Relaxed structures: WCu

One point defect at a time was put into strained WCu: W vacancy; Cu-on-W antisite. The perfect cell has 32 atoms. Its lattice was held, and the atoms relaxed.

WCu (P4/mmm), under -3% of biaxial strain in the (001) plane, relaxed in PBEsol (Quantum ESPRESSO):
{"group": "P4/mmm", "cell": {"a": 2.54, "c": 4.103}, "sites": [["Cu", "1d", 0.5, 0.5, 0.5], ["W", "1a", 0, 0, 0]]}

A neutral W vacancy in WCu (P4/mmm), under -3% of biaxial strain in the (001) plane, 32-atom cell, relaxed in PBEsol (Quantum ESPRESSO):
{"group": "I4/mmm", "cell": {"a": 10.159, "c": 8.206}, "sites": [["Cu", "16k", 0.125, 0.375, 0.25], ["Cu", "16m", 0.1248, 0.1248, 0.25], ["W", "2b", 0, 0, 0.5], ["W", "4c", 0, 0.5, 0], ["W", "8h", 0.2478, 0.2478, 0], ["W", "8i", 0, 0.2382, 0], ["W", "8j", 0, 0.2501, 0.5]]}

A neutral Cu-on-W antisite in WCu (P4/mmm), under -3% of biaxial strain in the (001) plane, 32-atom cell, relaxed in PBEsol (Quantum ESPRESSO):
{"group": "I4/mmm", "cell": {"a": 10.159, "c": 8.206}, "sites": [["Cu", "2a", 0, 0, 0], ["Cu", "16k", 0.1253, 0.3747, 0.25], ["Cu", "16m", 0.1251, 0.1251, 0.2481], ["W", "2b", 0, 0, 0.5], ["W", "4c", 0, 0.5, 0], ["W", "8h", 0.2496, 0.2496, 0], ["W", "8i", 0, 0.2483, 0], ["W", "8j", 0, 0.2495, 0.5]]}
